Relaxed structures: SnSe

Shear strain was applied to SnSe between [010] and [001]. The strain is the decrease of the right angle between them, in hundredths of a radian. Only the atoms relaxed in the strained cells.

SnSe (Pnma), +1.12% shear strain between [010] and [001], relaxed in r2SCAN+rVV10 (VASP):
{"group": "P2_1/c", "cell": {"a": 4.131, "b": 11.594, "c": 6.127, "beta": 131.74}, "sites": [["Se", "4e", 0.2575, 0.6469, 0.0118], ["Sn", "4e", 0.3625, 0.6188, 0.6125]]}

SnSe (Pnma), +1.12% shear strain between [010] and [001], relaxed in rev-vdW-DF2 (VASP):
{"group": "P2_1/c", "cell": {"a": 4.208, "b": 11.715, "c": 6.083, "beta": 133.13}, "sites": [["Se", "4e", 0.2682, 0.6437, 0.023], ["Sn", "4e", 0.3498, 0.621, 0.5998]]}

SnSe (Pnma), +2.25% shear strain between [010] and [001], relaxed in r2SCAN+rVV10 (VASP):
{"group": "P2_1/c", "cell": {"a": 4.131, "b": 11.594, "c": 6.093, "beta": 131.38}, "sites": [["Se", "4e", 0.2532, 0.6469, 0.0119], ["Sn", "4e", 0.3625, 0.6187, 0.6127]]}

SnSe (Pnma), +2.25% shear strain between [010] and [001], relaxed in rev-vdW-DF2 (VASP):
{"group": "P2_1/c", "cell": {"a": 4.209, "b": 11.715, "c": 6.048, "beta": 132.79}, "sites": [["Se", "4e", 0.2634, 0.6438, 0.0228], ["Sn", "4e", 0.3499, 0.6209, 0.5997]]}

SnSe (Pnma), +3.38% shear strain between [010] and [001], relaxed in r2SCAN+rVV10 (VASP):
{"group": "P2_1/c", "cell": {"a": 4.131, "b": 11.594, "c": 6.058, "beta": 131.02}, "sites": [["Se", "4e", 0.2488, 0.6471, 0.0117], ["Sn", "4e", 0.3625, 0.6187, 0.6126]]}

SnSe (Pnma), +3.38% shear strain between [010] and [001], relaxed in rev-vdW-DF2 (VASP):
{"group": "P2_1/c", "cell": {"a": 4.209, "b": 11.715, "c": 6.014, "beta": 132.45}, "sites": [["Se", "4e", 0.2581, 0.644, 0.0223], ["Sn", "4e", 0.3495, 0.6208, 0.5995]]}
